Computed properties of Ba2OTe (R-3m)

Ba2OTe was modelled from Ca2OTe (R-3m; itself made from CaO by substitution) by replacing Ca by Ba.

We optimised the atoms and lattice with plane-wave PBE in VASP, keeping the symmetry. We then ran the hybrid HSE06@PBE (GPAW) on the result. For comparison we relaxed it with the machine-learned potential SevenNet-0.

Computing times, on virtual CPUs of a shared server
Method | k-points | One run
PBE (VASP) | 9×9×9 | not given
HSE06@PBE (GPAW) | 5×5×5 | 6.4 min on 4 CPUs
SevenNet-0 | n/a | under 1 s on 1 CPU
One run is the wall time to compute the 4-atom cell from scratch, at fixed geometry with those k-points, plus any analysis of its bands, orbitals and charges, which differs between methods.

A machine-learned potential finds that this structure, once disturbed, distorts and gains at least 108 meV per atom. The HSE06@PBE k-mesh misses a band edge, which was reached by a step of 0.21 eV along the PBE bands. Spin-orbit coupling is left out of the properties listed below, though the crystal holds Te.

The crystal is trigonal (R-3m). Its primitive cell in fractional coordinates:
a, b, c = 4.409, 4.409, 7.96 Å; α, β, γ = 106.08°, 106.08°, 60°
O 0 0 0
Ba 0.2673 0.2673 0.8018
Ba 0.7327 0.7327 0.1982
Te 0.5 0.5 0.5

Ba has 3 O at 2.95 and 3 Te at 3.41 Å.

At 0 K, SevenNet-0 finds it unstable against strain.

Property | Method and value
Band gap (eV) | PBE gives 1.05, HSE06@PBE gives 1.83
Formation energy (eV/atom) | PBE gives −1.937, SevenNet-0 gives −2.030
Volume per atom (Å³) | PBE gives 31.74, SevenNet-0 gives 31.62
Harmonic-mean electron mass (m_e) | PBE gives 0.420
Harmonic-mean hole mass (m_e) | PBE gives 0.46

In PBE the gap is indirect; the valence edge is mainly Te p; the conduction edge is mainly Ba d.